Relaxed structures: DyBi2O4Cl

In DyBi2O4Cl, every Cl atom was replaced by F, Br or I. Each began in the structure of DyBi2O4Cl, and the atoms and the lattice relaxed within its symmetry.

DyBi2O4Br (P4/mmm), spin-polarized, relaxed in PBE (VASP):
{"group": "P4/mmm", "cell": {"a": 3.921, "c": 9.37}, "sites": [["Bi", "2h", 0.5, 0.5, 0.2681], ["Br", "1b", 0, 0, 0.5], ["Dy", "1a", 0, 0, 0], ["O", "4i", 0, 0.5, 0.1489]]}

DyBi2O4I (P4/mmm), spin-polarized, relaxed in PBE (VASP):
{"group": "P4/mmm", "cell": {"a": 3.951, "c": 9.757}, "sites": [["Bi", "2h", 0.5, 0.5, 0.2558], ["Dy", "1a", 0, 0, 0], ["I", "1b", 0, 0, 0.5], ["O", "4i", 0, 0.5, 0.1424]]}

DyBi2O4Br (P4/mmm), held on the lattice of DyBi2O4Cl, spin-polarized, relaxed in PBE (VASP):
{"group": "P4/mmm", "cell": {"a": 3.904, "c": 9.097}, "sites": [["Bi", "2h", 0.5, 0.5, 0.2746], ["Br", "1b", 0, 0, 0.5], ["Dy", "1a", 0, 0, 0], ["O", "4i", 0, 0.5, 0.152]]}
